Monoclinic Ca2ZnO3 from first principles

Ca2ZnO3 was modelled from Mg2ZnO3 (C2/m; itself made from MgO by substitution) by replacing Mg by Ca.

Our DFT code relaxed the cell in r2SCAN, with our DFT code's soft PAW datasets, plane waves to 500 eV, Gaussian smearing of 0.1 eV. A copy was also relaxed with the hybrid HSE06 (our DFT code) and PBEsol (our DFT code).

Computing times, on virtual CPUs of a shared AMD EPYC server
Method | k-points | One run
r2SCAN (our DFT code) | 7×7×6 | 98 s on 1 CPU
r2SCAN (VASP) | 7×7×6 | not given
PBEsol (our DFT code) | 7×7×6 | 62 s on 1 CPU
r2SCAN (our DFT code, second run) | 7×7×6 | 59 s on 1 CPU
HSE06 (our DFT code) | 7×7×6 | 83 s on 6 CPUs
Hartree-Fock (our DFT code) | 3×3×3 | 2.9 min on 1 CPU
One run is the wall time to compute the 12-atom cell from scratch, at fixed geometry with those k-points, plus any analysis of its bands, orbitals and charges, which differs between methods. Semilocal runs correct the energies, forces and stresses of Hartree-Fock (our DFT code) for a coarse k-mesh, and a single run's time leaves them out.

data_Ca2ZnO3
_symmetry_space_group_name_H-M 'C2/m'
_symmetry_Int_Tables_number 12
_cell_length_a 5.674
_cell_length_b 9.848
_cell_length_c 5.614
_cell_angle_alpha 90
_cell_angle_beta 109.56
_cell_angle_gamma 90
loop_
_atom_site_label
_atom_site_fract_x
_atom_site_fract_y
_atom_site_fract_z
O1 0.2525 0.1724 0.2364
O2 0.7353 0 0.2395
Ca1 0 0.1685 0.5
Ca2 0 0 0
Ca3 0 0.5 0.5
Zn1 0 0.3334 0

Ca has 6 O at 2.29 to 2.38 Å; Zn has 6 O at 2.23 to 2.25 Å.

Property | Method and value
Band gap (eV) | r2SCAN gives 3.68, HSE06 gives 4.68, PBEsol gives 3.03
Formation energy (eV/atom) | r2SCAN gives −2.596, HSE06 gives −2.412, PBEsol gives −2.434
Volume per atom (Å³) | r2SCAN gives 12.32, HSE06 gives 12.35, PBEsol gives 12.16
Bulk modulus (GPa) | PBEsol gives 131
Harmonic-mean electron mass (m_e) | r2SCAN gives 0.360, HSE06 gives 0.351, PBEsol gives 0.336
Shear modulus (GPa) | PBEsol gives 54

In r2SCAN the gap is indirect; the valence edge is mainly O p. Hartree-Fock typically makes a semiconductor's gap 5.9 eV too wide. Hartree-Fock in our DFT code disagrees on the band gap, giving 13.12 eV.

At 0 K, r2SCAN finds no imaginary vibration at the zone centre.